Relaxed structures: Hf2Zr2CN3

The amount of O in Hf2Zr2CN3 was varied, by putting it in place of one N atom (next to 3 Hf and 3 Zr) in cells of 32 and 16 atoms. In each cell the atoms and the lattice relaxed.

O substituting for N (next to 3 Hf and 3 Zr) in Hf2Zr2CN3 (R-3m), 8.33% O, relaxed in PBE (VASP):
{"group": "R3m", "cell": {"a": 6.504, "c": 31.893}, "sites": [["C", "3a", 0, 0, 0.0003], ["C", "9b", 0.0008, 0.5004, 0.9999], ["Hf", "3a", 0, 0, 0.1258], ["Hf", "3a", 0, 0, 0.8744], ["Hf", "9b", 0.0029, 0.5014, 0.1261], ["Hf", "9b", 0.1733, 0.3466, 0.2065], ["N", "3a", 0, 0, 0.4992], ["N", "3a", 0, 0, 0.7539], ["N", "9b", 0.0012, 0.5006, 0.7533], ["N", "9b", 0.1676, 0.3353, 0.5804], ["N", "9b", 0.1678, 0.3355, 0.8336], ["O", "3a", 0, 0, 0.2445], ["Zr", "3a", 0, 0, 0.3747], ["Zr", "3a", 0, 0, 0.6251], ["Zr", "9b", 0.0072, 0.5036, 0.6261], ["Zr", "9b", 0.1668, 0.3336, 0.7081]]}

O substituting for N (next to 3 Hf and 3 Zr) in Hf2Zr2CN3 (R-3m), 16.7% O, relaxed in PBE (VASP):
16
Lattice="3.2513 0 0 -1.6256 2.8157 0 -1.6256 -0.9386 21.3007" pbc="T T T"
C 0 0 -0.001
Zr 0 1.877 1.241
O 1.626 0.939 2.794
Hf 0 0 4.131
N 0 1.877 5.331
Hf 1.626 0.939 6.62
N 0 0 7.894
Zr 0 1.877 9.332
C -1.626 0.939 10.648
Zr 0 0 11.967
N 0 1.877 13.415
Hf -1.626 0.939 14.661
N 0 0 15.969
Hf 0 1.877 17.272
N -1.626 0.939 18.509
Zr 0 0 19.971
